Relaxed structures: ScAl3O6

The Al and Sc atoms of ScAl3O6 were arranged in different patterns on the sites that they share. All patterns used one cell of 20 atoms with 8 of these sites, and the atoms and the lattice relaxed.

ScAl3O6 (R32), R32 order with 38% unlike pairs, relaxed in PBEsol (VASP):
{"group": "R32", "cell": {"a": 4.919, "c": 26.623}, "sites": [["Al", "6c", 0, 0, 0.1989], ["Al", "6c", 0, 0, 0.3015], ["Al", "6c", 0, 0, 0.4504], ["O", "9d", 0, 0.6769, 0], ["O", "9e", 0, 0.6924, 0.5], ["O", "18f", 0.0264, 0.3901, 0.9147], ["Sc", "6c", 0, 0, 0.0554]]}
